Relaxed structures: HfTi3O8

A uniaxial stress strained HfTi3O8 along [010]. Positive strain is tensile. Indices refer to the conventional cell of the ordered crystal (Pmmm). On the tetragonal axes of the simpler crystal in which Ti and Hf aren't told apart, [010] is of the type <110>. The atoms and the rest of the lattice relaxed, so that the only stress is the imposed one.

HfTi3O8 (Pmmm), unstable to distortion according to a learned potential, relaxed in r2SCAN (VASP):
{"group": "Pmmm", "cell": {"a": 3.034, "b": 6.573, "c": 6.596}, "sites": [["Hf", "1h", 0.5, 0.5, 0.5], ["O", "2m", 0, 0.1944, 0], ["O", "2n", 0, 0.2946, 0.5], ["O", "2s", 0.5, 0, 0.3044], ["O", "2t", 0.5, 0.5, 0.1875], ["Ti", "1b", 0.5, 0, 0], ["Ti", "1c", 0, 0, 0.5], ["Ti", "1e", 0, 0.5, 0]]}

HfTi3O8 (Pmmm), unstable to distortion according to a learned potential, relaxed in PBEsol (GPAW):
{"group": "Pmmm", "cell": {"a": 3.026, "b": 6.583, "c": 6.597}, "sites": [["Hf", "1h", 0.5, 0.5, 0.5], ["O", "2m", 0, 0.1944, 0], ["O", "2n", 0, 0.293, 0.5], ["O", "2s", 0.5, 0, 0.3043], ["O", "2t", 0.5, 0.5, 0.1867], ["Ti", "1b", 0.5, 0, 0], ["Ti", "1c", 0, 0, 0.5], ["Ti", "1e", 0, 0.5, 0]]}

HfTi3O8 (Pmmm), -0.8% uniaxial strain along [010], relaxed in r2SCAN (VASP):
{"group": "Pmmm", "cell": {"a": 3.043, "b": 6.521, "c": 6.591}, "sites": [["Hf", "1h", 0.5, 0.5, 0.5], ["O", "2m", 0, 0.1945, 0], ["O", "2n", 0, 0.2947, 0.5], ["O", "2s", 0.5, 0, 0.3042], ["O", "2t", 0.5, 0.5, 0.1876], ["Ti", "1b", 0.5, 0, 0], ["Ti", "1c", 0, 0, 0.5], ["Ti", "1e", 0, 0.5, 0]]}

HfTi3O8 (Pmmm), -0.8% uniaxial strain along [010], relaxed in PBEsol (GPAW):
{"group": "Pmmm", "cell": {"a": 3.036, "b": 6.531, "c": 6.592}, "sites": [["Hf", "1h", 0.5, 0.5, 0.5], ["O", "2m", 0, 0.1945, 0], ["O", "2n", 0, 0.2932, 0.5], ["O", "2s", 0.5, 0, 0.3041], ["O", "2t", 0.5, 0.5, 0.1867], ["Ti", "1b", 0.5, 0, 0], ["Ti", "1c", 0, 0, 0.5], ["Ti", "1e", 0, 0.5, 0]]}

HfTi3O8 (Pmmm), +0.8% uniaxial strain along [010], relaxed in r2SCAN (VASP):
{"group": "Pmmm", "cell": {"a": 3.024, "b": 6.6, "c": 6.626}, "sites": [["Hf", "1h", 0.5, 0.5, 0.5], ["O", "2o", 0.5, 0.3047, 0], ["O", "2p", 0.5, 0.1874, 0.5], ["O", "2q", 0, 0, 0.1942], ["O", "2r", 0, 0.5, 0.2946], ["Ti", "1b", 0.5, 0, 0], ["Ti", "1c", 0, 0, 0.5], ["Ti", "1e", 0, 0.5, 0]]}

HfTi3O8 (Pmmm), +0.8% uniaxial strain along [010], relaxed in PBEsol (GPAW):
{"group": "Pmmm", "cell": {"a": 3.016, "b": 6.602, "c": 6.636}, "sites": [["Hf", "1h", 0.5, 0.5, 0.5], ["O", "2o", 0.5, 0.3046, 0], ["O", "2p", 0.5, 0.1866, 0.5], ["O", "2q", 0, 0, 0.1942], ["O", "2r", 0, 0.5, 0.293], ["Ti", "1b", 0.5, 0, 0], ["Ti", "1c", 0, 0, 0.5], ["Ti", "1e", 0, 0.5, 0]]}

HfTi3O8 (Pmmm), +1.6% uniaxial strain along [010], relaxed in r2SCAN (VASP):
{"group": "Pmmm", "cell": {"a": 3.016, "b": 6.604, "c": 6.678}, "sites": [["Hf", "1h", 0.5, 0.5, 0.5], ["O", "2o", 0.5, 0.3049, 0], ["O", "2p", 0.5, 0.1873, 0.5], ["O", "2q", 0, 0, 0.194], ["O", "2r", 0, 0.5, 0.2947], ["Ti", "1b", 0.5, 0, 0], ["Ti", "1c", 0, 0, 0.5], ["Ti", "1e", 0, 0.5, 0]]}

HfTi3O8 (Pmmm), +1.6% uniaxial strain along [010], relaxed in PBEsol (GPAW):
{"group": "Pmmm", "cell": {"a": 3.007, "b": 6.606, "c": 6.689}, "sites": [["Hf", "1h", 0.5, 0.5, 0.5], ["O", "2o", 0.5, 0.3048, 0], ["O", "2p", 0.5, 0.1864, 0.5], ["O", "2q", 0, 0, 0.194], ["O", "2r", 0, 0.5, 0.293], ["Ti", "1b", 0.5, 0, 0], ["Ti", "1c", 0, 0, 0.5], ["Ti", "1e", 0, 0.5, 0]]}

HfTi3O8 (Pmmm), +1.6% uniaxial strain along [010], other dimensions held, relaxed in r2SCAN (VASP):
{"group": "Pmmm", "cell": {"a": 3.034, "b": 6.596, "c": 6.678}, "sites": [["Hf", "1h", 0.5, 0.5, 0.5], ["O", "2o", 0.5, 0.3051, 0], ["O", "2p", 0.5, 0.187, 0.5], ["O", "2q", 0, 0, 0.1938], ["O", "2r", 0, 0.5, 0.295], ["Ti", "1b", 0.5, 0, 0], ["Ti", "1c", 0, 0, 0.5], ["Ti", "1e", 0, 0.5, 0]]}

HfTi3O8 (Pmmm), +1.6% uniaxial strain along [010], other dimensions held, relaxed in PBEsol (GPAW):
{"group": "Pmmm", "cell": {"a": 3.026, "b": 6.597, "c": 6.689}, "sites": [["Hf", "1h", 0.5, 0.5, 0.5], ["O", "2o", 0.5, 0.305, 0], ["O", "2p", 0.5, 0.1861, 0.5], ["O", "2q", 0, 0, 0.1938], ["O", "2r", 0, 0.5, 0.2934], ["Ti", "1b", 0.5, 0, 0], ["Ti", "1c", 0, 0, 0.5], ["Ti", "1e", 0, 0.5, 0]]}
